Relaxed structures: Cd3ZnS3Se

In Cd3ZnS3Se, a fraction x of the Zn atoms was replaced by Mg. Every composition used one cell of 16 atoms with 2 of these sites, and the atoms and the lattice relaxed.

Cd3ZnS3Se (Pmm2), relaxed in HSE06 (VASP):
{"group": "Pmm2", "cell": {"a": 4.107, "b": 4.107, "c": 11.772}, "sites": [["Cd", "1a", 0, 0, 0.5205], ["Cd", "1a", 0, 0, 0.9854], ["Cd", "1d", 0.5, 0.5, 0.241], ["S", "1b", 0, 0.5, 0.1131], ["S", "1b", 0, 0.5, 0.6486], ["S", "1c", 0.5, 0, 0.8575], ["Se", "1c", 0.5, 0, 0.3807], ["Zn", "1d", 0.5, 0.5, 0.7532]]}

Cd3ZnS3Se (Pmm2), relaxed in PBEsol (VASP):
{"group": "Pmm2", "cell": {"a": 4.066, "b": 4.066, "c": 11.653}, "sites": [["Cd", "1a", 0, 0, 0.0152], ["Cd", "1a", 0, 0, 0.4787], ["Cd", "1d", 0.5, 0.5, 0.7594], ["S", "1b", 0, 0.5, 0.1433], ["S", "1c", 0.5, 0, 0.3503], ["S", "1c", 0.5, 0, 0.8873], ["Se", "1b", 0, 0.5, 0.619], ["Zn", "1d", 0.5, 0.5, 0.2467]]}

Cd3ZnS3Se (Pmm2), relaxed in r2SCAN (VASP):
{"group": "Pmm2", "cell": {"a": 4.096, "b": 4.096, "c": 11.753}, "sites": [["Cd", "1a", 0, 0, 0.0156], ["Cd", "1a", 0, 0, 0.4785], ["Cd", "1d", 0.5, 0.5, 0.759], ["S", "1b", 0, 0.5, 0.1439], ["S", "1c", 0.5, 0, 0.3499], ["S", "1c", 0.5, 0, 0.8874], ["Se", "1b", 0, 0.5, 0.6187], ["Zn", "1d", 0.5, 0.5, 0.247]]}

Cd3ZnS3Se (Pmm2), relaxed in LDA (SIESTA):
{"group": "Pmm2", "cell": {"a": 4.003, "b": 4.004, "c": 11.487}, "sites": [["Cd", "1a", 0, 0, 0.5219], ["Cd", "1a", 0, 0, 0.9848], ["Cd", "1d", 0.5, 0.5, 0.24], ["S", "1b", 0, 0.5, 0.1124], ["S", "1b", 0, 0.5, 0.65], ["S", "1c", 0.5, 0, 0.8566], ["Se", "1c", 0.5, 0, 0.3809], ["Zn", "1d", 0.5, 0.5, 0.7534]]}

Cd6MgZnS6Se2 (Fmm2), relaxed in PBEsol (VASP):
{"group": "Fmm2", "cell": {"a": 8.228, "b": 8.229, "c": 23.196}, "sites": [["Cd", "4a", 0, 0, 0.3811], ["Cd", "4a", 0, 0, 0.8784], ["Cd", "8b", 0.25, 0.25, 0.0062], ["Cd", "8b", 0.25, 0.25, 0.2406], ["Mg", "4a", 0, 0, 0.1233], ["S", "8c", 0, 0.2416, 0.5695], ["S", "8d", 0.2416, 0, 0.6773], ["S", "8d", 0.2476, 0, 0.943], ["Se", "8c", 0, 0.2474, 0.3102], ["Zn", "4a", 0, 0, 0.6233]]}

Cd6MgZnS6Se2 (Fmm2), relaxed in LDA (SIESTA):
{"group": "Fmm2", "cell": {"a": 8.108, "b": 8.108, "c": 22.921}, "sites": [["Cd", "4a", 0, 0, 0.1219], ["Cd", "4a", 0, 0, 0.618], ["Cd", "8b", 0.25, 0.25, 0.259], ["Cd", "8b", 0.25, 0.25, 0.4943], ["Mg", "4a", 0, 0, 0.8766], ["S", "8c", 0, 0.2401, 0.3221], ["S", "8c", 0, 0.2467, 0.0572], ["S", "8d", 0.2404, 0, 0.4312], ["Se", "8d", 0.2463, 0, 0.6895], ["Zn", "4a", 0, 0, 0.3768]]}

Cd3MgS3Se (Pmm2), relaxed in HSE06 (VASP):
{"group": "Pmm2", "cell": {"a": 4.173, "b": 4.173, "c": 11.748}, "sites": [["Cd", "1a", 0, 0, 0.5158], ["Cd", "1a", 0, 0, 0.9901], ["Cd", "1d", 0.5, 0.5, 0.2409], ["Mg", "1d", 0.5, 0.5, 0.7532], ["S", "1b", 0, 0.5, 0.1154], ["S", "1b", 0, 0.5, 0.6416], ["S", "1c", 0.5, 0, 0.8647], ["Se", "1c", 0.5, 0, 0.3783]]}

Cd3MgS3Se (Pmm2), relaxed in PBEsol (VASP):
{"group": "Pmm2", "cell": {"a": 4.149, "b": 4.15, "c": 11.617}, "sites": [["Cd", "1a", 0, 0, 0.0091], ["Cd", "1a", 0, 0, 0.4848], ["Cd", "1d", 0.5, 0.5, 0.7596], ["Mg", "1d", 0.5, 0.5, 0.2466], ["S", "1b", 0, 0.5, 0.1338], ["S", "1c", 0.5, 0, 0.3596], ["S", "1c", 0.5, 0, 0.8843], ["Se", "1b", 0, 0.5, 0.6222]]}

Cd3MgS3Se (Pmm2), relaxed in r2SCAN (VASP):
{"group": "Pmm2", "cell": {"a": 4.173, "b": 4.173, "c": 11.718}, "sites": [["Cd", "1a", 0, 0, 0.516], ["Cd", "1a", 0, 0, 0.9899], ["Cd", "1d", 0.5, 0.5, 0.2407], ["Mg", "1d", 0.5, 0.5, 0.7533], ["S", "1b", 0, 0.5, 0.1153], ["S", "1b", 0, 0.5, 0.642], ["S", "1c", 0.5, 0, 0.8645], ["Se", "1c", 0.5, 0, 0.3783]]}

Cd3MgS3Se (Pmm2), relaxed in LDA (SIESTA):
{"group": "Pmm2", "cell": {"a": 4.097, "b": 4.098, "c": 11.475}, "sites": [["Cd", "1b", 0, 0.5, 0.0072], ["Cd", "1b", 0, 0.5, 0.4862], ["Cd", "1c", 0.5, 0, 0.7602], ["Mg", "1c", 0.5, 0, 0.2466], ["S", "1a", 0, 0, 0.1315], ["S", "1d", 0.5, 0.5, 0.3617], ["S", "1d", 0.5, 0.5, 0.8835], ["Se", "1a", 0, 0, 0.6232]]}
